Relaxed structures: CaAg2As2

In CaAg2As2, every Ag atom was replaced by Cd or Au. Each began in the structure of CaAg2As2, and the atoms and the lattice relaxed within its symmetry.

CaAg2As2 (I4/mmm), relaxed in r2SCAN:
{"group": "I4/mmm", "cell": {"a": 4.217, "c": 11.895}, "sites": [["Ag", "4d", 0, 0.5, 0.25], ["As", "4e", 0, 0, 0.3932], ["Ca", "2a", 0, 0, 0]]}

CaAg2As2 (I4/mmm), relaxed in PBEsol:
{"group": "I4/mmm", "cell": {"a": 4.162, "c": 11.812}, "sites": [["Ag", "4d", 0, 0.5, 0.25], ["As", "4e", 0, 0, 0.3922], ["Ca", "2a", 0, 0, 0]]}

CaCd2As2 (I4/mmm), unstable to distortion according to a learned potential, relaxed in r2SCAN:
{"group": "I4/mmm", "cell": {"a": 4.188, "c": 13.702}, "sites": [["As", "4e", 0, 0, 0.3846], ["Ca", "2a", 0, 0, 0], ["Cd", "4d", 0, 0.5, 0.25]]}

CaCd2As2 (I4/mmm), unstable to distortion according to a learned potential, relaxed in PBEsol:
{"group": "I4/mmm", "cell": {"a": 4.159, "c": 13.304}, "sites": [["As", "4e", 0, 0, 0.39], ["Ca", "2a", 0, 0, 0], ["Cd", "4d", 0, 0.5, 0.25]]}

CaAu2As2 (I4/mmm), unstable to distortion according to a learned potential, relaxed in PBEsol:
{"group": "I4/mmm", "cell": {"a": 4.175, "c": 11.831}, "sites": [["As", "4e", 0, 0, 0.3919], ["Au", "4d", 0, 0.5, 0.25], ["Ca", "2a", 0, 0, 0]]}

CaCd2As2 (I4/mmm), held on the lattice of CaAg2As2, relaxed in r2SCAN:
{"group": "I4/mmm", "cell": {"a": 4.217, "c": 11.893}, "sites": [["As", "4e", 0, 0, 0.3924], ["Ca", "2a", 0, 0, 0], ["Cd", "4d", 0, 0.5, 0.25]]}

CaCd2As2 (I4/mmm), held on the lattice of CaAg2As2, relaxed in PBEsol:
{"group": "I4/mmm", "cell": {"a": 4.162, "c": 11.811}, "sites": [["As", "4e", 0, 0, 0.394], ["Ca", "2a", 0, 0, 0], ["Cd", "4d", 0, 0.5, 0.25]]}
